Relaxed structures: TmAl3

Films of TmAl3 with (111) faces were cut to different thicknesses. Each has the bulk's composition, and bare surfaces. The in-plane lattice was held at the bulk's, and all atoms relaxed.

The (111) surface of TmAl3 (Pm-3m), 4.8 Å film, spin-polarized, relaxed in PBEsol:
8
Lattice="5.9124 0 0 -2.9562 5.1203 0 0 0 15.4137" pbc="T T F"
Tm 2.956 1.707 6.052
Al 0 1.687 6.612
Al -1.495 4.277 6.612
Al 1.495 4.277 6.612
Al 1.461 0.844 8.802
Al 4.451 0.844 8.802
Al 2.956 3.433 8.802
Tm 0 3.414 9.362

The (111) surface of TmAl3 (Pm-3m), 4.8 Å film, spin-polarized, relaxed in r2SCAN (doubtful):
8
Lattice="5.9404 0 0 -2.9702 5.1445 0 0 0 15.4137" pbc="T T F"
Tm 2.97 1.715 6.006
Al 0 1.706 6.617
Al -1.492 4.291 6.617
Al 1.492 4.291 6.617
Al 1.478 0.853 8.796
Al 4.463 0.853 8.796
Al 2.97 3.438 8.796
Tm 0 3.43 9.408

The (111) surface of TmAl3 (Pm-3m), 7.2 Å film, spin-polarized, relaxed in PBEsol:
12
Lattice="5.9124 0 0 -2.9562 5.1203 0 0 0 17.8275" pbc="T T F"
Tm 2.956 1.707 6.36
Al 0 1.629 6.539
Al -1.546 4.306 6.539
Al 1.546 4.306 6.539
Al 1.478 0.853 8.914
Al 4.434 0.853 8.914
Tm 0 3.414 8.914
Al 2.956 3.414 8.914
Al 2.956 0.078 11.288
Al 1.546 2.521 11.288
Al 4.367 2.521 11.288
Tm 0 0 11.467
